Computed properties of SnGePI (R3m)

SnGePI was modelled from SnGeAsI (Cm; itself made from GeTe by substitution) by replacing As by P.

How was it computed?
PBEsol: plane-wave DFT (Quantum ESPRESSO), gave the structure
PET-MAD-S 1.6: machine-learned potential, relaxed for itself

Computing times, on virtual CPUs of a shared server
Method | k-points | One run
PBEsol (Quantum ESPRESSO) | 9×9×9 | 98 s on 6 CPUs
MS2 (GPAW) | 9×9×9 | not given
PET-MAD-S 1.6 | n/a | under 1 s on 1 CPU
One run is the wall time to compute the 4-atom cell from scratch, at fixed geometry with those k-points, plus any analysis of its bands, orbitals and charges, which differs between methods.

The density of states is a broadened average over interpolated bands, and can be 20% or more from the value at the Fermi level itself. The formation energy's elemental references include the I2 molecule and orthorhombic P.

Where are the atoms?
The crystal is trigonal (R3m). Its primitive cell in fractional coordinates:
a, b, c = 4.032, 4.032, 7.583 Å; α, β, γ = 105.42°, 105.42°, 60°
Ge 0.4952 0.4952 0.4435
P 0.7727 0.7727 0.2762
Sn 0.0354 0.0354 0.0642
I 0.2597 0.2597 0.7371

What does the calculation predict?
Property | PBEsol | PET-MAD-S 1.6
Formation energy (eV/atom) | −0.168 | −0.053
Volume per atom (Å³) | 25.40 | 26.51
Bulk modulus (GPa) | n/a | 41
Density of states at E_F (states/eV per atom) | 0.10 | n/a
Shear modulus (GPa) | n/a | 23
Highest phonon at Γ (cm⁻¹) | n/a | 210

It has no band gap in PBEsol.

What is known of its stability?
At 0 K, local-orbital PBEsol in the program CP2K finds no imaginary vibration at the zone centre.